Relaxed structures: Ba3SrNb2O9

In Ba3SrNb2O9, one Nb atom in 4 was replaced by Ti or Ta. All runs used one cell of 30 atoms, in which the atoms and the lattice relaxed.

Ba3SrNb2O9 (P-3m1), relaxed in PBE (VASP):
{"group": "P-3m1", "cell": {"a": 5.983, "c": 7.802}, "sites": [["Ba", "1a", 0, 0, 0], ["Ba", "2d", "1/3", "2/3", 0.7179], ["Nb", "2d", "1/3", "2/3", 0.1696], ["O", "3e", 0, 0.5, 0], ["O", "6i", 0.1761, 0.3521, 0.2943], ["Sr", "1b", 0, 0, 0.5]]}

Ti substituting for Nb in Ba3SrNb2O9 (P-3m1), 1 in 4, spin-polarized, relaxed in PBE (VASP):
30
Lattice="5.9765 0 0 -2.9882 5.1758 0 0 0 15.5593" pbc="T T T"
Ba 0 0 0.017
O -1.493 2.588 0.015
O 1.493 2.588 0.015
O 0 5.175 0.015
Nb 0 3.451 1.334
Ba 2.988 1.725 2.262
O 0 1.821 2.305
O -1.411 4.265 2.305
O 1.411 4.265 2.305
Sr 0 0 3.924
O 1.596 0.921 5.487
O 4.381 0.921 5.487
O 2.988 3.333 5.487
Ba 0 3.451 5.558
Ti 2.988 1.725 6.394
Ba 0 0 7.728
O -1.474 2.599 7.778
O 1.474 2.599 7.778
O 0 5.153 7.778
Nb 0 3.451 9.058
Ba 2.988 1.725 9.915
O 0 1.823 10.066
O -1.409 4.264 10.066
O 1.409 4.264 10.066
Sr 0 0 11.662
O 1.575 0.909 13.286
O 4.401 0.909 13.286
O 2.988 3.357 13.286
Ba 0 3.451 13.355
Nb 2.988 1.725 14.253

Ta substituting for Nb in Ba3SrNb2O9 (P-3m1), 1 in 4, relaxed in PBE (VASP):
30
Lattice="5.9856 0 0 -2.9928 5.1837 0 0 0 15.5733" pbc="T T T"
Ba 0 0 0.004
Nb 0 3.456 1.32
Ba 2.993 1.728 2.218
O 0 1.826 2.292
O -1.411 4.27 2.292
O 1.411 4.27 2.292
Sr 0 0 3.902
O 1.579 0.912 5.489
O 4.407 0.912 5.489
O 2.993 3.361 5.489
Ba 0 3.456 5.553
Ta 2.993 1.728 6.492
Ba 0 0 7.765
O 2.993 0.01 7.789
O 1.505 2.587 7.789
O 4.481 2.587 7.789
Nb 0 3.456 9.109
Ba 2.993 1.728 10.019
O 0 1.828 10.08
O -1.409 4.269 10.08
O 1.409 4.269 10.08
Sr 0 0 11.682
O 1.584 0.914 13.273
O 4.402 0.914 13.273
O 2.993 3.355 13.273
Ba 0 3.456 13.374
Nb 2.993 1.728 14.255
O 2.993 0 15.57
O -1.497 2.592 15.57
O 1.497 2.592 15.57

Ta substituting for Nb in Ba3SrNb2O9 (P-3m1), 1 in 4, relaxed in r2SCAN (VASP) (doubtful: the pseudopotential, basis or grid may have caused an error):
30
Lattice="5.9794 0 0 -2.9897 5.1783 0 0 0 15.3295" pbc="T T T"
Ba 0 0 0.01
O -1.494 2.59 0.003
O 1.494 2.59 0.003
O 0 5.177 0.003
Nb 0 3.452 1.294
Ba 2.99 1.726 2.311
O 0 1.822 2.299
O -1.412 4.267 2.299
O 1.412 4.267 2.299
Sr 0 0 3.853
O 1.591 0.919 5.376
O 4.388 0.919 5.376
O 2.99 3.341 5.376
Ba 0 3.452 5.352
Ta 2.99 1.726 6.392
Ba 0 0 7.643
O 2.99 0.017 7.652
O 1.51 2.58 7.652
O 4.469 2.58 7.652
Nb 0 3.452 8.938
O 0 1.823 9.94
O -1.411 4.267 9.94
O 1.411 4.267 9.94
Ba 2.99 1.726 9.953
Sr 0 0 11.494
O 1.579 0.911 13.039
O 4.401 0.911 13.039
O 2.99 3.355 13.039
Ba 0 3.452 13.065
Nb 2.99 1.726 14.05
